Relaxed structures: Ni2B

Superlattices of Ni2B and Pd2B were built with (001) interfaces. Each has n planes of Ni and then n of Pd, and n was varied. Each stands free: its atoms and lattice relaxed, so the two kinds of layer share one in-plane lattice. The two pure crystals are given unstrained, in the same structure.

Ni2B (I4/mcm), relaxed in r2SCAN (our DFT code):
{"group": "I4/mcm", "cell": {"a": 4.927, "c": 4.214}, "sites": [["B", "4a", 0, 0, 0.25], ["Ni", "8h", 0.1689, 0.3311, 0.5]]}

Ni2B (I4/mcm), relaxed in SOGGA11 (VASP):
{"group": "I4/mcm", "cell": {"a": 5.06, "c": 4.38}, "sites": [["B", "4a", 0, 0, 0.25], ["Ni", "8h", 0.1713, 0.3287, 0.5]]}

Ni2B (I4/mcm), relaxed in r2SCAN+rVV10 (our DFT code):
{"group": "I4/mcm", "cell": {"a": 4.917, "c": 4.2}, "sites": [["B", "4a", 0, 0, 0.25], ["Ni", "8h", 0.1686, 0.3314, 0.5]]}

Ni2B (I4/mcm), relaxed in HSE06 (our DFT code):
{"group": "I4/mcm", "cell": {"a": 4.899, "c": 4.253}, "sites": [["B", "4a", 0, 0, 0.25], ["Ni", "8h", 0.1709, 0.3291, 0.5]]}

NiPdB (P4/mbm), 1 + 1 superlattice, unstable to distortion according to a learned potential, relaxed in PBEsol (our DFT code):
{"group": "P4/mbm", "cell": {"a": 5.184, "c": 4.502}, "sites": [["B", "4e", 0, 0, 0.2904], ["Ni", "4h", 0.1681, 0.3319, 0.5], ["Pd", "4g", 0.177, 0.677, 0]]}

NiPdB (P4/mbm), 1 + 1 superlattice, unstable to distortion according to a learned potential, relaxed in SOGGA11 (VASP):
{"group": "P4/mbm", "cell": {"a": 5.295, "c": 4.62}, "sites": [["B", "4e", 0, 0, 0.2916], ["Ni", "4h", 0.1696, 0.3304, 0.5], ["Pd", "4g", 0.1782, 0.6782, 0]]}

NiPdB (P4/mbm), 1 + 1 superlattice, unstable to distortion according to a learned potential, relaxed in r2SCAN+rVV10 (our DFT code):
{"group": "P4/mbm", "cell": {"a": 5.185, "c": 4.523}, "sites": [["B", "4e", 0, 0, 0.2932], ["Ni", "4h", 0.1684, 0.3316, 0.5], ["Pd", "4g", 0.1774, 0.6774, 0]]}

NiPdB (P4/mbm), 1 + 1 superlattice, unstable to distortion according to a learned potential, relaxed in HSE06 (our DFT code):
{"group": "P4/mbm", "cell": {"a": 5.156, "c": 4.618}, "sites": [["B", "4e", 0, 0, 0.2988], ["Ni", "4h", 0.1724, 0.3276, 0.5], ["Pd", "4g", 0.1824, 0.6824, 0]]}

NiPdB (P4/nbm), 2 + 2 superlattice, unstable to distortion according to a learned potential, relaxed in PBEsol (our DFT code):
{"group": "P4/nbm", "origin": 2, "cell": {"a": 5.178, "c": 9.015}, "sites": [["B", "2a", 0.25, 0.25, 0], ["B", "2b", 0.25, 0.25, 0.5], ["B", "4g", 0.25, 0.25, 0.2895], ["Ni", "8m", 0.0839, 0.5839, 0.6125], ["Pd", "8m", 0.0712, 0.5712, 0.1375]]}

NiPdB (P4/nbm), 2 + 2 superlattice, unstable to distortion according to a learned potential, relaxed in SOGGA11 (VASP):
{"group": "P4/nbm", "origin": 2, "cell": {"a": 5.279, "c": 9.313}, "sites": [["B", "2a", 0.25, 0.25, 0], ["B", "2b", 0.25, 0.25, 0.5], ["B", "4g", 0.25, 0.25, 0.2937], ["Ni", "8m", 0.0813, 0.5813, 0.6146], ["Pd", "8m", 0.068, 0.568, 0.1356]]}

NiPdB (P4/nbm), 2 + 2 superlattice, unstable to distortion according to a learned potential, relaxed in r2SCAN+rVV10 (our DFT code):
{"group": "P4/nbm", "origin": 2, "cell": {"a": 5.178, "c": 9.07}, "sites": [["B", "2a", 0.25, 0.25, 0], ["B", "2b", 0.25, 0.25, 0.5], ["B", "4g", 0.25, 0.25, 0.2929], ["Ni", "8m", 0.0835, 0.5835, 0.6121], ["Pd", "8m", 0.0701, 0.5701, 0.1378]]}

NiPdB (P4/nbm), 2 + 2 superlattice, unstable to distortion according to a learned potential, relaxed in HSE06 (our DFT code):
{"group": "P4/nbm", "origin": 2, "cell": {"a": 5.16, "c": 9.204}, "sites": [["B", "2a", 0.25, 0.25, 0], ["B", "2b", 0.25, 0.25, 0.5], ["B", "4g", 0.25, 0.25, 0.2978], ["Ni", "8m", 0.0802, 0.5802, 0.613], ["Pd", "8m", 0.0671, 0.5671, 0.1366]]}

Pd2B (I4/mcm), unstable to distortion according to a learned potential, relaxed in r2SCAN (our DFT code):
{"group": "I4/mcm", "cell": {"a": 5.386, "c": 4.854}, "sites": [["B", "4a", 0, 0, 0.25], ["Pd", "8h", 0.1764, 0.3236, 0.5]]}

Pd2B (I4/mcm), unstable to distortion according to a learned potential, relaxed in SOGGA11 (VASP):
{"group": "I4/mcm", "cell": {"a": 5.412, "c": 4.967}, "sites": [["B", "4a", 0, 0, 0.25], ["Pd", "8h", 0.1794, 0.3206, 0.5]]}

Pd2B (I4/mcm), unstable to distortion according to a learned potential, relaxed in r2SCAN+rVV10 (our DFT code):
{"group": "I4/mcm", "cell": {"a": 5.374, "c": 4.827}, "sites": [["B", "4a", 0, 0, 0.25], ["Pd", "8h", 0.1756, 0.3244, 0.5]]}

Pd2B (I4/mcm), unstable to distortion according to a learned potential, relaxed in HSE06 (our DFT code):
{"group": "I4/mcm", "cell": {"a": 5.363, "c": 4.866}, "sites": [["B", "4a", 0, 0, 0.25], ["Pd", "8h", 0.1771, 0.3229, 0.5]]}
